Relaxed structures: Mg3ZnO4

In Mg3ZnO4, one O atom in 16 (next to 6 Mg) was replaced by N or S. All runs used one cell of 32 atoms, in which the atoms and the lattice relaxed.

N substituting for O (next to 6 Mg) in Mg3ZnO4 (Pm-3m), 1 in 16, spin-polarized, relaxed in PBE (GPAW):
{"group": "Im-3m", "cell": {"a": 8.569}, "sites": [["Mg", "12d", 0, 0.25, 0.5], ["Mg", "12e", 0, 0, 0.2501], ["N", "2a", 0, 0, 0], ["O", "6b", 0, 0, 0.5], ["O", "24h", 0, 0.2518, 0.2518], ["Zn", "8c", 0.25, 0.25, 0.25]]}

S substituting for O (next to 6 Mg) in Mg3ZnO4 (Pm-3m), 1 in 16, relaxed in PBE (GPAW):
{"group": "Im-3m", "cell": {"a": 8.696}, "sites": [["Mg", "12d", 0, 0.25, 0.5], ["Mg", "12e", 0, 0, 0.2685], ["O", "6b", 0, 0, 0.5], ["O", "24h", 0, 0.2546, 0.2546], ["S", "2a", 0, 0, 0], ["Zn", "8c", 0.25, 0.25, 0.25]]}
